Computed properties of Pb2ZnH6 (I4/mmm)

Pb2ZnH6 was built from Pb2HgF6 (I4/mmm; itself made from Ba2ZnF6 by substitution) by replacing F by H, then replacing Hg by Zn.

Method
PBEsol: plane-wave DFT (our DFT code), gave the structure
PET-OMAD-S: machine-learned potential, relaxed for itself
r2SCAN: meta-GGA DFT (our DFT code), relaxed for itself
LDA: plane-wave DFT (VASP), relaxed for itself

Computing times, on virtual CPUs of a shared Intel Xeon (Granite Rapids) server
Method | k-points | One run
PBEsol (our DFT code) | 9×9×9 | 38 s on 1 CPU
LDA (VASP) | 9×9×9 | not given
r2SCAN (our DFT code) | 9×9×9 | 37 s on 1 CPU
PET-OMAD-S | n/a | under 1 s on 1 CPU
One run is the wall time to compute the 9-atom cell from scratch, at fixed geometry with those k-points, plus any analysis of its bands, orbitals and charges, which differs between methods.

The cell's proportions changed by 54% as it relaxed. A machine-learned potential finds that this structure, once disturbed, distorts and gains at least 96 meV per atom. The density of states is a broadened average over interpolated bands, and can be 20% or more from the value at the Fermi level itself.

Structure
The crystal is tetragonal (I4/mmm). Its primitive cell in fractional coordinates:
a, b, c = 8.344, 8.344, 8.344 Å; α, β, γ = 155.38°, 155.38°, 35.09°
H 0.6153 0.6153 0
H 0.3847 0.3847 0
H 0.5 0 0.5
H 0.25 0.75 0.5
H 0.75 0.25 0.5
H 0 0.5 0.5
Zn 0.5 0.5 0
Pb 0.8439 0.8439 0
Pb 0.1561 0.1561 0

Properties
Method | Formation energy (eV/atom) | Volume per atom (Å³) | Density of states at E_F (states/eV per atom) | Highest phonon at Γ (cm⁻¹)
PBEsol | 0.344 | 11.19 | 0.15 | 1309
PET-OMAD-S | 0.345 | 10.93 | n/a | 1268
r2SCAN | 0.377 | 11.55 | 0.11 | n/a
LDA | n/a | 10.89 | 0.15 | n/a

It has no band gap in PBEsol, and the states at the Fermi level are mainly Pb p and H s.

Stability
At 0 K, PBEsol finds it unstable, with imaginary vibration at the zone centre (down to 102i cm⁻¹). In PBEsol it is unstable against its elements.